Relaxed structures: NiCu5

In NiCu5, a fraction x of the Ni atoms was replaced by Co. Every composition used one cell of 12 atoms with 2 of these sites, and the atoms and the lattice relaxed.

NiCu5 (C2/m), relaxed in r2SCAN+rVV10 (our DFT code):
{"group": "C2/m", "cell": {"a": 4.316, "b": 7.546, "c": 4.311, "beta": 108.68}, "sites": [["Cu", "2d", 0, 0.5, 0.5], ["Cu", "4g", 0, 0.3331, 0], ["Cu", "4h", 0, 0.1653, 0.5], ["Ni", "2a", 0, 0, 0]]}

NiCu5 (C2/m), relaxed in mBEEF (VASP):
{"group": "C2/m", "cell": {"a": 4.316, "b": 7.53, "c": 4.336, "beta": 108.76}, "sites": [["Cu", "2d", 0, 0.5, 0.5], ["Cu", "4g", 0, 0.3333, 0], ["Cu", "4h", 0, 0.1661, 0.5], ["Ni", "2a", 0, 0, 0]]}

NiCu5 (C2/m), relaxed in HSE06 (our DFT code):
{"group": "C2/m", "cell": {"a": 4.386, "b": 7.679, "c": 4.388, "beta": 108.87}, "sites": [["Cu", "2d", 0, 0.5, 0.5], ["Cu", "4g", 0, 0.3331, 0], ["Cu", "4h", 0, 0.1647, 0.5], ["Ni", "2a", 0, 0, 0]]}

NiCu5 (C2/m), relaxed in LDA (SIESTA):
{"group": "C2/m", "cell": {"a": 4.251, "b": 7.456, "c": 4.246, "beta": 108.51}, "sites": [["Cu", "2d", 0, 0.5, 0.5], ["Cu", "4g", 0, 0.3332, 0], ["Cu", "4h", 0, 0.1654, 0.5], ["Ni", "2a", 0, 0, 0]]}

CoNiCu10 (C2/m), spin-polarized, relaxed in PBEsol (our DFT code):
{"group": "C2/m", "cell": {"a": 8.338, "b": 7.55, "c": 4.319, "beta": 100.81}, "sites": [["Co", "2a", 0, 0, 0], ["Cu", "4g", 0, 0.3328, 0], ["Cu", "4h", 0, 0.1664, 0.5], ["Cu", "4i", 0.2498, 0.5, 0.25], ["Cu", "8j", 0.2498, 0.3347, 0.7502], ["Ni", "2d", 0, 0.5, 0.5]]}

CoNiCu10 (C2/m), spin-polarized, relaxed in r2SCAN+rVV10 (our DFT code):
{"group": "C2/m", "cell": {"a": 8.358, "b": 7.557, "c": 4.338, "beta": 100.53}, "sites": [["Co", "2a", 0, 0, 0], ["Cu", "4g", 0, 0.3343, 0], ["Cu", "4h", 0, 0.1681, 0.5], ["Cu", "4i", 0.2491, 0.5, 0.2528], ["Cu", "8j", 0.2484, 0.3339, 0.7501], ["Ni", "2d", 0, 0.5, 0.5]]}

CoNiCu10 (C2/m), spin-polarized, relaxed in mBEEF (VASP):
{"group": "C2/m", "cell": {"a": 8.399, "b": 7.548, "c": 4.331, "beta": 100.58}, "sites": [["Co", "2a", 0, 0, 0], ["Cu", "4g", 0, 0.334, 0], ["Cu", "4h", 0, 0.1676, 0.5], ["Cu", "4i", 0.2496, 0.5, 0.2509], ["Cu", "8j", 0.2494, 0.3336, 0.7499], ["Ni", "2d", 0, 0.5, 0.5]]}

CoNiCu10 (C2/m), spin-polarized, relaxed in HSE06 (our DFT code):
{"group": "C2/m", "cell": {"a": 8.518, "b": 7.708, "c": 4.424, "beta": 100.91}, "sites": [["Co", "2a", 0, 0, 0], ["Cu", "4g", 0, 0.3353, 0], ["Cu", "4h", 0, 0.1695, 0.5], ["Cu", "4i", 0.2488, 0.5, 0.2548], ["Cu", "8j", 0.2473, 0.3339, 0.75], ["Ni", "2d", 0, 0.5, 0.5]]}

CoNiCu10 (C2/m), spin-polarized, relaxed in LDA (SIESTA):
{"group": "C2/m", "cell": {"a": 8.213, "b": 7.448, "c": 4.252, "beta": 100.91}, "sites": [["Co", "2a", 0, 0, 0], ["Cu", "4g", 0, 0.333, 0], ["Cu", "4h", 0, 0.1664, 0.5], ["Cu", "4i", 0.2499, 0.5, 0.2501], ["Cu", "8j", 0.2498, 0.3345, 0.7502], ["Ni", "2d", 0, 0.5, 0.5]]}

CoCu5 (C2/m), spin-polarized, relaxed in r2SCAN (our DFT code):
{"group": "C2/m", "cell": {"a": 4.4, "b": 7.57, "c": 4.407, "beta": 109.8}, "sites": [["Co", "2a", 0, 0, 0], ["Cu", "2d", 0, 0.5, 0.5], ["Cu", "4g", 0, 0.3334, 0], ["Cu", "4h", 0, 0.167, 0.5]]}

CoCu5 (C2/m), spin-polarized, relaxed in r2SCAN+rVV10 (our DFT code):
{"group": "C2/m", "cell": {"a": 4.381, "b": 7.54, "c": 4.386, "beta": 109.79}, "sites": [["Co", "2a", 0, 0, 0], ["Cu", "2d", 0, 0.5, 0.5], ["Cu", "4g", 0, 0.3334, 0], ["Cu", "4h", 0, 0.167, 0.5]]}
